MoTi2PtSe8 (P2/m)

MoTi2PtSe8 was modelled from ZrTi2PtSe8 (P2/m; itself made from PtSe2 by substitution) by replacing Zr by Mo.

Structure relaxed by r2SCAN+rVV10 in the program VASP. Also run on that structure: the hybrid HSE06 (VASP). Relaxed separately: rev-vdW-DF2 (VASP).

Computing times, on virtual CPUs of a shared Intel Xeon server
Method | k-points | One run
r2SCAN+rVV10 (VASP) | 5×8×3 | 3.4 min on 8 CPUs
rev-vdW-DF2 (VASP) | 5×8×3 | 1.9 min on 8 CPUs
OFR2 (VASP) | 5×8×3 | 4.1 min on 2 CPUs
HSE06 (VASP) | 6×8×4 | 46 min on 16 CPUs
One run is the wall time to compute the 12-atom cell from scratch, at fixed geometry with those k-points, plus any analysis of its bands, orbitals and charges, which differs between methods. HSE06 (VASP) takes its exact exchange from every second k-point along each axis.

A machine-learned potential finds that this structure, once disturbed, distorts and gains at least 45 meV per atom. HSE06 tends to make a metal's bands too wide and its moments too large, so a GGA is often nearer to measurement. The density of states is a broadened average over interpolated bands, and can be 20% or more from the value at the Fermi level itself.

{"space_group": "P2/m (No. 10)", "abc_angstrom": [6.003, 3.536, 12.305], "angles": [90, 90.78, 90], "sites": [["Ti", "1a", 0, 0, 0], ["Ti", "1h", 0.5, 0.5, 0.5], ["Se", "2m", 0.332, 0, 0.3744], ["Se", "2n", 0.1669, 0.5, 0.1266], ["Se", "2m", 0.669, 0, 0.1291], ["Se", "2n", 0.1617, 0.5, 0.6227], ["Mo", "1e", 0.5, 0.5, 0], ["Pt", "1c", 0, 0, 0.5]]}

Property | Method and value
Formation energy (eV/atom) | r2SCAN+rVV10 gives −0.823, rev-vdW-DF2 gives −0.715
Volume per atom (Å³) | r2SCAN+rVV10 gives 21.76, rev-vdW-DF2 gives 21.30
Density of states within 0.4 eV of E_F (states/eV per atom) | r2SCAN+rVV10 gives 0.45, HSE06 gives 0.21, rev-vdW-DF2 gives 0.54

It has no band gap in r2SCAN+rVV10, and the states at the Fermi level are mainly Mo d, Se p and Ti d. It has none in HSE06 either. The tight-binding model GFN1-xTB has no result, as it relaxes the crystal to another structure.